Relaxed structures: KNaTeBr6

Films of KNaTeBr6 with (11-20) faces were cut to different thicknesses. Each has the bulk's composition, and bare surfaces. Indices refer to the conventional cell of the ordered crystal (P312). The in-plane lattice was held at the bulk's, and all atoms relaxed.

KNaTeBr6 (P312), relaxed in PBEsol:
{"group": "P312", "cell": {"a": 7.337, "c": 6.959}, "sites": [["Br", "6l", 0.3778, 0.0228, 0.7274], ["K", "1a", 0, 0, 0], ["Na", "1d", "1/3", "2/3", 0.5], ["Te", "1f", "2/3", "1/3", 0.5]]}

KNaTeBr6 (P312), relaxed in r2SCAN+rVV10:
{"group": "P312", "cell": {"a": 7.297, "c": 6.807}, "sites": [["Br", "6l", 0.3763, 0.0194, 0.7336], ["K", "1a", 0, 0, 0], ["Na", "1d", "1/3", "2/3", 0.5], ["Te", "1f", "2/3", "1/3", 0.5]]}

The (11-20) surface of KNaTeBr6 (P312), 3.7 Å film, relaxed in r2SCAN:
9
Lattice="7.0191 0 0 0 12.7517 0 0 0 15.9379" pbc="T T F"
Br 4.859 8.789 6.605
Br 5.083 12.536 6.911
Br 1.647 4.057 7.946
Na 3.51 1.996 7.969
Br 5.372 4.057 7.992
K 0 6.72 7.969
Te 3.51 10.655 7.969
Br 1.936 12.536 9.027
Br 2.16 8.789 9.333

The (11-20) surface of KNaTeBr6 (P312), 3.7 Å film, relaxed in PBEsol:
9
Lattice="6.9587 0 0 0 12.7087 0 0 0 15.9379" pbc="T T F"
Br 4.823 8.711 6.607
Br 4.96 12.442 6.781
Na 3.479 1.88 7.969
Br 1.971 4.234 7.954
Br 4.987 4.234 7.984
K 0 6.684 7.969
Te 3.479 10.559 7.969
Br 1.999 12.442 9.157
Br 2.135 8.711 9.331

The (11-20) surface of KNaTeBr6 (P312), 3.7 Å film, relaxed in r2SCAN+rVV10:
9
Lattice="6.806 0 0 0 12.6382 0 0 0 15.9379" pbc="T T F"
Br 4.641 8.672 6.509
Br 5.003 12.408 6.927
Br 1.637 4.072 7.95
Na 3.403 1.941 7.969
Br 5.169 4.072 7.988
K 0 6.728 7.969
Te 3.403 10.537 7.969
Br 1.803 12.408 9.011
Br 2.165 8.672 9.429

The (11-20) surface of KNaTeBr6 (P312), 7.3 Å film, relaxed in r2SCAN:
18
Lattice="7.0191 0 0 0 12.7517 0 0 0 19.6062" pbc="T T F"
Br 5.577 9.044 5.995
Br 5.557 12.715 6.665
Te 4.075 10.683 7.418
Br 6.591 3.708 7.84
Br 2.518 8.469 8.281
Na 4.347 2.083 8.434
K 6.468 6.891 8.356
Br 2.45 12.569 8.671
Br 5.558 10.348 9.514
Br 1.461 3.972 10.093
Br 4.569 6.194 10.935
Na 2.672 8.459 11.172
K 0.551 0.515 11.25
Br 4.502 2.093 11.325
Br 0.428 10.084 11.766
Te 2.944 4.307 12.188
Br 1.462 6.34 12.941
Br 1.442 2.668 13.611

The (11-20) surface of KNaTeBr6 (P312), 7.3 Å film, relaxed in PBEsol:
18
Lattice="6.9587 0 0 0 12.7087 0 0 0 19.6062" pbc="T T F"
Br 5.571 9.029 5.986
Br 5.55 12.687 6.691
Te 4.085 10.64 7.451
Br 6.543 3.727 7.853
K 6.335 6.9 8.324
Br 2.56 8.43 8.275
Na 4.332 2.045 8.449
Br 2.466 12.493 8.713
Br 5.595 10.302 9.545
Br 1.363 3.948 10.061
Br 4.493 6.139 10.893
Na 2.626 8.4 11.157
K 0.624 0.546 11.283
Br 4.399 2.075 11.331
Br 0.416 10.081 11.754
Te 2.874 4.286 12.155
Br 1.409 6.332 12.915
Br 1.388 2.674 13.62

The (11-20) surface of KNaTeBr6 (P312), 7.3 Å film, relaxed in r2SCAN+rVV10:
18
Lattice="6.806 0 0 0 12.6382 0 0 0 19.6062" pbc="T T F"
Br 5.612 9.076 5.992
Br 5.381 0.056 6.75
Te 3.98 10.59 7.406
Br 6.316 3.655 7.84
Br 2.569 8.243 8.234
K 6.238 6.848 8.316
Na 4.037 2.091 8.5
Br 2.234 12.367 8.632
Br 5.432 10.264 9.531
Br 1.374 3.945 10.075
Br 4.572 6.048 10.974
Na 2.769 8.41 11.106
K 0.568 0.529 11.29
Br 4.237 1.924 11.372
Br 0.49 9.974 11.766
Te 2.826 4.271 12.2
Br 1.425 6.375 12.856
Br 1.194 2.757 13.614

The (11-20) surface of KNaTeBr6 (P312), 11.0 Å film, relaxed in r2SCAN:
27
Lattice="7.0191 0 0 0 12.7517 0 0 0 23.2745" pbc="T T F"
Br 3.822 11.524 5.98
Br 4.377 4.704 6.415
Br 2.94 8.029 7.183
K 6.87 6.083 7.642
Na 3.472 2.599 7.857
Te 2.514 10.505 7.962
Br 1.817 0.323 8.837
Br 4.606 10.454 9.392
Br 1.683 4.153 9.625
Br 1.118 9.548 10.217
Br 5.014 2.374 10.331
Br 4.966 6.249 10.46
Te 3.51 4.263 11.637
Na 3.51 8.461 11.637
K 0 12.708 11.637
Br 2.053 6.249 12.815
Br 2.005 2.374 12.944
Br 5.902 9.548 13.058
Br 5.336 4.153 13.65
Br 2.413 10.454 13.882
Br 5.202 0.323 14.438
Te 4.505 10.505 15.312
Na 3.548 2.599 15.417
K 0.149 6.083 15.632
Br 4.079 8.029 16.092
Br 2.642 4.704 16.86
Br 3.197 11.524 17.295

The (11-20) surface of KNaTeBr6 (P312), 11.0 Å film, relaxed in PBEsol:
27
Lattice="6.9587 0 0 0 12.7087 0 0 0 23.2745" pbc="T T F"
Br 3.766 11.394 5.97
Br 4.222 4.842 6.498
Br 2.855 7.946 7.263
K 6.8 6.056 7.697
Na 3.414 2.638 7.855
Te 2.502 10.444 8.009
Br 1.833 0.322 8.827
Br 4.627 10.349 9.398
Br 1.616 4.087 9.678
Br 4.958 2.373 10.303
Br 1.078 9.588 10.263
Br 4.911 6.218 10.467
K 0 0.015 11.637
Te 3.479 4.235 11.637
Na 3.479 8.446 11.637
Br 2.047 6.218 12.808
Br 2 2.373 12.972
Br 5.881 9.588 13.011
Br 5.343 4.087 13.597
Br 2.331 10.349 13.876
Br 5.126 0.322 14.448
Te 4.456 10.444 15.265
Na 3.545 2.638 15.419
K 0.159 6.056 15.578
Br 4.104 7.946 16.012
Br 2.736 4.842 16.776
Br 3.193 11.394 17.304

The (11-20) surface of KNaTeBr6 (P312), 14.7 Å film, relaxed in r2SCAN:
36
Lattice="7.0191 0 0 0 12.7517 0 0 0 26.9428" pbc="T T F"
Br 5.085 12.289 6.737
Br 4.696 8.492 6.776
Br 6.089 3.35 7.295
Te 3.432 10.592 7.782
Na 3.793 2.24 8.246
K 6.838 6.201 8.243
Br 1.907 0.003 8.551
Br 1.526 8.948 9.089
Br 1.371 3.732 9.949
Br 4.755 10.525 9.919
Br 4.372 6.132 10.457
Br 4.453 2.158 11.146
K 0.447 0.715 11.399
Na 2.992 8.534 11.579
Te 3.025 4.338 11.996
Br 1.372 6.384 12.692
Br 2.164 11.033 12.863
Br 5.419 9.098 13.244
Br 1.6 2.723 13.699
Br 4.855 4.657 14.08
Br 5.647 0.009 14.251
Te 3.994 10.714 14.947
Na 4.027 2.158 15.363
K 6.572 7.091 15.544
Br 2.567 8.534 15.797
Br 2.647 12.508 16.486
Br 2.264 4.149 17.024
Br 5.648 10.108 16.994
Br 5.493 2.572 17.854
Br 5.112 6.378 18.392
Na 3.226 8.616 18.697
K 0.181 12.577 18.7
Te 3.587 4.216 19.161
Br 0.93 9.726 19.648
Br 2.324 2.116 20.167
Br 1.935 5.913 20.206

The (11-20) surface of KNaTeBr6 (P312), 14.7 Å film, relaxed in PBEsol:
36
Lattice="6.9587 0 0 0 12.7087 0 0 0 26.9428" pbc="T T F"
Br 4.679 8.465 6.865
Br 5.129 12.268 6.943
Br 6.16 3.3 7.471
Te 3.443 10.549 7.922
Na 3.844 2.158 8.354
K 6.755 6.19 8.402
Br 1.906 12.701 8.631
Br 1.504 8.949 9.138
Br 1.269 3.656 9.979
Br 4.732 10.404 10.081
Br 4.154 6.108 10.404
Br 4.331 2.144 11.286
K 0.448 0.726 11.451
Na 2.899 8.525 11.7
Te 2.888 4.343 12.009
Br 1.189 6.371 12.612
Br 2.217 11.099 12.882
Br 5.47 9.131 13.176
Br 1.489 2.776 13.767
Br 4.742 4.744 14.061
Br 5.77 0.017 14.331
Te 4.071 10.698 14.934
Na 4.06 2.171 15.243
K 6.511 7.081 15.492
Br 2.628 8.498 15.656
Br 2.804 12.462 16.539
Br 2.227 4.049 16.862
Br 5.69 10.011 16.964
Br 5.455 2.595 17.805
Br 5.053 6.346 18.312
K 0.203 12.544 18.541
Na 3.114 8.513 18.589
Te 3.516 4.195 19.021
Br 0.799 9.655 19.472
Br 1.83 5.913 20
Br 2.28 2.11 20.077

The (11-20) surface of KNaTeBr6 (P312), 14.7 Å film, relaxed in r2SCAN+rVV10:
36
Lattice="6.806 0 0 0 12.6382 0 0 0 26.9428" pbc="T T F"
Br 4.916 12.233 6.813
Br 4.544 8.411 6.973
Br 5.885 3.357 7.298
Te 3.267 10.554 7.882
Na 3.593 2.265 8.274
K 6.729 6.177 8.283
Br 1.686 0.063 8.507
Br 1.369 8.967 9.256
Br 1.168 3.647 9.989
Br 4.574 10.573 10.029
Br 4.189 5.995 10.392
Br 4.197 1.991 11.163
K 0.419 0.631 11.422
Na 2.959 8.421 11.613
Te 2.857 4.245 11.996
Br 1.254 6.327 12.66
Br 2.067 10.878 12.92
Br 5.383 9.006 13.205
Br 1.423 2.687 13.738
Br 4.739 4.559 14.023
Br 5.552 0.008 14.283
Te 3.949 10.564 14.947
Na 3.847 2.102 15.33
K 6.387 6.95 15.521
Br 2.609 8.31 15.78
Br 2.617 12.314 16.551
Br 2.232 4.254 16.914
Br 5.638 9.966 16.954
Br 5.437 2.648 17.687
Br 5.12 6.382 18.436
Na 3.213 8.584 18.669
K 0.077 12.496 18.66
Te 3.54 4.235 19.061
Br 0.921 9.676 19.645
Br 2.262 2.092 19.97
Br 1.89 5.914 20.13
